Relaxed structures: LiCaPb2

In LiCaPb2, every Pb atom was replaced by Ga, Sn or Tl. Each began in the structure of LiCaPb2, and the atoms and the lattice relaxed within its symmetry.

LiCaGa2 (F-43m), held on the lattice of LiCaPb2, relaxed in PBEsol (VASP):
{"group": "F-43m", "cell": {"a": 7.613}, "sites": [["Ca", "4d", 0.25, 0.25, 0.75], ["Ga", "4a", 0, 0, 0], ["Ga", "4c", 0.25, 0.25, 0.25], ["Li", "4b", 0, 0, 0.5]]}
